Relaxed structures: WHfTe4

In WHfTe4, a fraction x of the Te atoms was replaced by S. Every composition used one cell of 6 atoms with 4 of these sites, and the atoms and the lattice relaxed.

WHfTe4 (Cm), relaxed in rVV10 (our DFT code):
{"group": "Cm", "cell": {"a": 14.812, "b": 3.628, "c": 6.821, "beta": 112.88}, "sites": [["Hf", "2a", 0.4997, 0.5, 0.0108], ["Te", "2a", 0.1011, 0, 0.4921], ["Te", "2a", 0.1498, 0.5, 0.0127], ["Te", "2a", 0.3419, 0.5, 0.6027], ["Te", "2a", 0.3864, 0, 0.1683], ["W", "2a", 0.4894, 0, 0.627]]}

WHfTe4 (Cm), relaxed in BEEF-vdW (VASP):
{"group": "Cm", "cell": {"a": 15.042, "b": 3.592, "c": 6.795, "beta": 111.8}, "sites": [["Hf", "2a", 0.4995, 0.5, 0.01], ["Te", "2a", 0.0973, 0, 0.4864], ["Te", "2a", 0.1462, 0.5, 0.0041], ["Te", "2a", 0.3459, 0.5, 0.6095], ["Te", "2a", 0.39, 0, 0.1758], ["W", "2a", 0.4894, 0, 0.6278]]}

WHfTe3S (Cm), relaxed in rVV10 (our DFT code):
{"group": "Cm", "cell": {"a": 14.473, "b": 3.573, "c": 6.714, "beta": 113.02}, "sites": [["Hf", "2a", 0.0006, 0, 0.8691], ["S", "2a", 0.1178, 0, 0.6743], ["Te", "2a", 0.1226, 0.5, 0.2206], ["Te", "2a", 0.3444, 0, 0.619], ["Te", "2a", 0.3808, 0.5, 0.1555], ["W", "2a", 0.002, 0.5, 0.4845]]}

WHfTe3S (Cm), relaxed in BEEF-vdW (VASP):
{"group": "Cm", "cell": {"a": 14.906, "b": 3.547, "c": 6.666, "beta": 111.91}, "sites": [["Hf", "2a", 0.0007, 0, 0.8704], ["S", "2a", 0.1122, 0, 0.6689], ["Te", "2a", 0.1182, 0.5, 0.2173], ["Te", "2a", 0.3504, 0, 0.623], ["Te", "2a", 0.385, 0.5, 0.1598], ["W", "2a", 0.0018, 0.5, 0.4835]]}

WHfTe2S2 (Cm), relaxed in rVV10 (our DFT code):
{"group": "Cm", "cell": {"a": 13.942, "b": 3.484, "c": 6.685, "beta": 116.22}, "sites": [["Hf", "2a", 0.0002, 0, 0.9901], ["S", "2a", 0.1278, 0.5, 0.2192], ["S", "2a", 0.3643, 0.5, 0.1478], ["Te", "2a", 0.1214, 0, 0.7037], ["Te", "2a", 0.364, 0, 0.6065], ["W", "2a", 0.4906, 0, 0.3558]]}

WHfTe2S2 (Cm), relaxed in BEEF-vdW (VASP):
{"group": "Cm", "cell": {"a": 14.493, "b": 3.456, "c": 6.633, "beta": 115.46}, "sites": [["Hf", "2a", 0.5, 0.5, 0.9875], ["S", "2a", 0.1205, 0.5, 0.2154], ["S", "2a", 0.372, 0.5, 0.1522], ["Te", "2a", 0.1173, 0, 0.7024], ["Te", "2a", 0.368, 0, 0.6073], ["W", "2a", 0.4906, 0, 0.3581]]}

WHfTeS3 (Cm), unstable to distortion according to a learned potential, relaxed in rVV10 (our DFT code):
{"group": "Cm", "cell": {"a": 13.985, "b": 3.497, "c": 6.122, "beta": 113.57}, "sites": [["Hf", "2a", 0.0063, 0, 0.942], ["S", "2a", 0.112, 0, 0.682], ["S", "2a", 0.1211, 0.5, 0.2108], ["S", "2a", 0.3845, 0.5, 0.1576], ["Te", "2a", 0.3466, 0, 0.6078], ["W", "2a", 0.4978, 0, 0.4228]]}

WHfTeS3 (Cm), unstable to distortion according to a learned potential, relaxed in BEEF-vdW (VASP):
{"group": "Cm", "cell": {"a": 14.548, "b": 3.471, "c": 6.076, "beta": 112.54}, "sites": [["Hf", "2a", 0.0062, 0, 0.9418], ["S", "2a", 0.1064, 0, 0.6767], ["S", "2a", 0.1147, 0.5, 0.206], ["S", "2a", 0.3905, 0.5, 0.1619], ["Te", "2a", 0.3533, 0, 0.6127], ["W", "2a", 0.4973, 0, 0.4239]]}

WHfS4 (C2/m), unstable to distortion according to a learned potential, relaxed in r2SCAN+rVV10 (our DFT code):
{"group": "C2/m", "cell": {"a": 13.165, "b": 3.402, "c": 5.93, "beta": 116.28}, "sites": [["Hf", "2d", 0, 0.5, 0.5], ["S", "4i", 0.1259, 0.5, 0.28], ["S", "4i", 0.1283, 0, 0.8039], ["W", "2a", 0, 0, 0]]}

WHfS4 (C2/m), unstable to distortion according to a learned potential, relaxed in rVV10 (our DFT code):
{"group": "C2/m", "cell": {"a": 13.191, "b": 3.447, "c": 6.006, "beta": 116.61}, "sites": [["Hf", "2d", 0, 0.5, 0.5], ["S", "4i", 0.1278, 0.5, 0.2826], ["S", "4i", 0.1299, 0, 0.8052], ["W", "2a", 0, 0, 0]]}

WHfS4 (C2/m), unstable to distortion according to a learned potential, relaxed in BEEF-vdW (VASP):
{"group": "C2/m", "cell": {"a": 13.998, "b": 3.422, "c": 5.964, "beta": 114.86}, "sites": [["Hf", "2d", 0, 0.5, 0.5], ["S", "4i", 0.118, 0.5, 0.2728], ["S", "4i", 0.1202, 0, 0.7957], ["W", "2a", 0, 0, 0]]}
